Computed properties of PdCu2Al (P4/mmm)

PdCu2Al was derived from PdCu2In (P4/mmm) by replacing In by Al.

r2SCAN: meta-GGA DFT (VASP), gave the structure
PET-OMAD-S: machine-learned potential, relaxed for itself
LDA: plane-wave DFT (ABINIT), relaxed for itself

Computing times, on virtual CPUs of a shared Intel Xeon server
Method | k-points | One run
r2SCAN (VASP) | 9×9×9 | not given
LDA (ABINIT) | 9×9×9 | 3.2 min on 6 CPUs
MS2 (GPAW) | 9×9×9 | not given
HSE06 (VASP) | 10×10×10 | not given
PET-OMAD-S | n/a | under 1 s on 1 CPU
One run is the wall time to compute the 4-atom cell from scratch, at fixed geometry with those k-points, plus any analysis of its bands, orbitals and charges, which differs between methods. HSE06 (VASP) takes its exact exchange from every second k-point along each axis.

The thermal expansion is from quasi-harmonic theory to first order, for the perfect crystal. Against 74 measured crystals, r2SCAN's mean coefficient was typically 10% off, and one time in ten 30% or more. PBEsol's was no worse, at 9% and 21%. The phonons were computed in supercells, with k-meshes of their own and a smearing of 0.3 eV. The learned potential's expansion is only a rough guide: typically 10% off PBEsol's, and at times a third or more. A metal's electrons add a small part, which the learned potential leaves out. The heat capacity is that of harmonic phonons and any free electrons at the static lattice, with the work of expansion. Against 65 measured crystals, the heat capacity in r2SCAN or PBEsol was typically 1.5% off, and one time in ten 5% or more.

Method | Formation energy (eV/atom) | Volume per atom (Å³) | Mean linear thermal expansion coefficient at 300 K (10⁻⁶/K) | Heat capacity at constant pressure at 300 K (J/(K·mol of atoms))
r2SCAN | −0.414 | 12.90 | 13.1 | 24.2
PET-OMAD-S | n/a | 12.74 | 12.2 | 23.8
LDA | −0.434 | 12.31 | n/a | n/a

It has no band gap in r2SCAN. It has none in HSE06 either.

At 0 K, r2SCAN finds no imaginary vibration at the zone centre.

The crystal is tetragonal (P4/mmm). Its primitive cell in extended XYZ format, in Å:
4
Lattice="3.668 0 0 0 3.668 0 0 0 3.8367" pbc="T T T"
Cu 0 1.834 1.918
Cu 1.834 0 1.918
Pd 0 0 0
Al 1.834 1.834 0